Relaxed structures: MgSnCSe

A uniaxial stress strained MgSnCSe along [11-20]. Positive strain is tensile. Indices refer to the conventional cell of the ordered crystal (R3m). The atoms and the rest of the lattice relaxed, so that the only stress is the imposed one.

MgSnCSe (R3m), relaxed in RPBE (GPAW):
{"group": "R3m", "cell": {"a": 3.935, "c": 20.818}, "sites": [["C", "3a", 0, 0, 0.8734], ["Mg", "3a", 0, 0, 0.5241], ["Se", "3a", 0, 0, 0.3808], ["Sn", "3a", 0, 0, 0.9716]]}

MgSnCSe (R3m), relaxed in rSCAN (VASP):
{"group": "R3m", "cell": {"a": 3.86, "c": 20.279}, "sites": [["C", "3a", 0, 0, 0.1272], ["Mg", "3a", 0, 0, 0.4775], ["Se", "3a", 0, 0, 0.6175], ["Sn", "3a", 0, 0, 0.0278]]}

MgSnCSe (R3m), relaxed in LDA (SIESTA):
{"group": "R3m", "cell": {"a": 3.845, "c": 20.115}, "sites": [["C", "3a", 0, 0, 0.128], ["Mg", "3a", 0, 0, 0.4777], ["Se", "3a", 0, 0, 0.6165], ["Sn", "3a", 0, 0, 0.0278]]}

MgSnCSe (R3m), -0.8% uniaxial strain along [11-20], relaxed in PBEsol (VASP):
{"group": "Cm", "cell": {"a": 6.688, "b": 3.816, "c": 7.114, "beta": 108.38}, "sites": [["C", "2a", 0.1274, 0, 0.3823], ["Mg", "2a", 0.4759, 0, 0.4324], ["Se", "2a", 0.1182, 0.5, 0.8516], ["Sn", "2a", 0.0286, 0, 0.0838]]}

MgSnCSe (R3m), -0.8% uniaxial strain along [11-20], relaxed in RPBE (GPAW):
{"group": "Cm", "cell": {"a": 6.838, "b": 3.903, "c": 7.318, "beta": 108.26}, "sites": [["C", "2a", 0.1266, 0, 0.3795], ["Mg", "2a", 0.4746, 0, 0.4276], ["Se", "2a", 0.1198, 0.5, 0.8576], ["Sn", "2a", 0.0291, 0, 0.0853]]}

MgSnCSe (R3m), -0.8% uniaxial strain along [11-20], relaxed in rSCAN (VASP):
{"group": "Cm", "cell": {"a": 6.708, "b": 3.829, "c": 7.133, "beta": 108.42}, "sites": [["C", "2a", 0.1272, 0, 0.3815], ["Mg", "2a", 0.4764, 0, 0.4325], ["Se", "2a", 0.118, 0.5, 0.8525], ["Sn", "2a", 0.0283, 0, 0.0836]]}

MgSnCSe (R3m), -0.8% uniaxial strain along [11-20], relaxed in LDA (SIESTA):
{"group": "Cm", "cell": {"a": 6.686, "b": 3.814, "c": 7.074, "beta": 108.4}, "sites": [["C", "2a", 0.1275, 0, 0.3837], ["Mg", "2a", 0.4756, 0, 0.4332], ["Se", "2a", 0.1182, 0.5, 0.8495], ["Sn", "2a", 0.0286, 0, 0.0835]]}

MgSnCSe (R3m), -1.6% uniaxial strain along [11-20], relaxed in PBEsol (VASP):
{"group": "Cm", "cell": {"a": 6.711, "b": 3.785, "c": 7.127, "beta": 108.52}, "sites": [["C", "2a", 0.1272, 0, 0.3821], ["Mg", "2a", 0.4745, 0, 0.4326], ["Se", "2a", 0.1192, 0.5, 0.8514], ["Sn", "2a", 0.029, 0, 0.0838]]}

MgSnCSe (R3m), -1.6% uniaxial strain along [11-20], relaxed in RPBE (GPAW):
{"group": "Cm", "cell": {"a": 6.858, "b": 3.872, "c": 7.335, "beta": 108.42}, "sites": [["C", "2a", 0.1266, 0, 0.3792], ["Mg", "2a", 0.4736, 0, 0.4276], ["Se", "2a", 0.1203, 0.5, 0.8577], ["Sn", "2a", 0.0295, 0, 0.0855]]}

MgSnCSe (R3m), -1.6% uniaxial strain along [11-20], relaxed in rSCAN (VASP):
{"group": "Cm", "cell": {"a": 6.727, "b": 3.799, "c": 7.149, "beta": 108.6}, "sites": [["C", "2a", 0.1272, 0, 0.3812], ["Mg", "2a", 0.4755, 0, 0.4325], ["Se", "2a", 0.1186, 0.5, 0.8525], ["Sn", "2a", 0.0287, 0, 0.0838]]}

MgSnCSe (R3m), -1.6% uniaxial strain along [11-20], relaxed in LDA (SIESTA):
{"group": "Cm", "cell": {"a": 6.71, "b": 3.783, "c": 7.086, "beta": 108.53}, "sites": [["C", "2a", 0.1273, 0, 0.3835], ["Mg", "2a", 0.4741, 0, 0.4335], ["Se", "2a", 0.1195, 0.5, 0.8494], ["Sn", "2a", 0.0291, 0, 0.0836]]}

MgSnCSe (R3m), -2.4% uniaxial strain along [11-20], relaxed in PBEsol (VASP):
{"group": "Cm", "cell": {"a": 6.733, "b": 3.754, "c": 7.14, "beta": 108.63}, "sites": [["C", "2a", 0.127, 0, 0.3819], ["Mg", "2a", 0.4731, 0, 0.4328], ["Se", "2a", 0.1204, 0.5, 0.8513], ["Sn", "2a", 0.0295, 0, 0.084]]}

MgSnCSe (R3m), -2.4% uniaxial strain along [11-20], relaxed in RPBE (GPAW):
{"group": "Cm", "cell": {"a": 6.876, "b": 3.84, "c": 7.35, "beta": 108.6}, "sites": [["C", "2a", 0.1268, 0, 0.379], ["Mg", "2a", 0.4729, 0, 0.4276], ["Se", "2a", 0.1207, 0.5, 0.8576], ["Sn", "2a", 0.0297, 0, 0.0857]]}

MgSnCSe (R3m), -2.4% uniaxial strain along [11-20], relaxed in rSCAN (VASP):
{"group": "Cm", "cell": {"a": 6.747, "b": 3.768, "c": 7.165, "beta": 108.77}, "sites": [["C", "2a", 0.1273, 0, 0.381], ["Mg", "2a", 0.4746, 0, 0.4326], ["Se", "2a", 0.1191, 0.5, 0.8525], ["Sn", "2a", 0.029, 0, 0.084]]}

MgSnCSe (R3m), -2.4% uniaxial strain along [11-20], relaxed in LDA (SIESTA):
{"group": "Cm", "cell": {"a": 6.731, "b": 3.753, "c": 7.096, "beta": 108.57}, "sites": [["C", "2a", 0.1268, 0, 0.3833], ["Mg", "2a", 0.4723, 0, 0.4336], ["Se", "2a", 0.1211, 0.5, 0.8493], ["Sn", "2a", 0.0298, 0, 0.0838]]}

MgSnCSe (R3m), -2.4% uniaxial strain along [11-20], other dimensions held, relaxed in PBEsol (VASP):
{"group": "Cm", "cell": {"a": 6.663, "b": 3.754, "c": 7.1, "beta": 108.23}, "sites": [["C", "2a", 0.1263, 0, 0.3824], ["Mg", "2a", 0.4734, 0, 0.4336], ["Se", "2a", 0.1205, 0.5, 0.85], ["Sn", "2a", 0.0298, 0, 0.084]]}

MgSnCSe (R3m), -2.4% uniaxial strain along [11-20], other dimensions held, relaxed in RPBE (GPAW):
{"group": "Cm", "cell": {"a": 6.815, "b": 3.84, "c": 7.302, "beta": 108.13}, "sites": [["C", "2a", 0.1259, 0, 0.3797], ["Mg", "2a", 0.4727, 0, 0.4287], ["Se", "2a", 0.1214, 0.5, 0.856], ["Sn", "2a", 0.03, 0, 0.0856]]}

MgSnCSe (R3m), -2.4% uniaxial strain along [11-20], other dimensions held, relaxed in rSCAN (VASP):
{"group": "Cm", "cell": {"a": 6.686, "b": 3.768, "c": 7.118, "beta": 108.25}, "sites": [["C", "2a", 0.1262, 0, 0.3816], ["Mg", "2a", 0.4741, 0, 0.4333], ["Se", "2a", 0.1202, 0.5, 0.8512], ["Sn", "2a", 0.0295, 0, 0.0839]]}

MgSnCSe (R3m), -2.4% uniaxial strain along [11-20], other dimensions held, relaxed in LDA (SIESTA):
{"group": "Cm", "cell": {"a": 6.659, "b": 3.753, "c": 7.063, "beta": 108.32}, "sites": [["C", "2a", 0.1268, 0, 0.3839], ["Mg", "2a", 0.4734, 0, 0.4344], ["Se", "2a", 0.1201, 0.5, 0.848], ["Sn", "2a", 0.0297, 0, 0.0838]]}
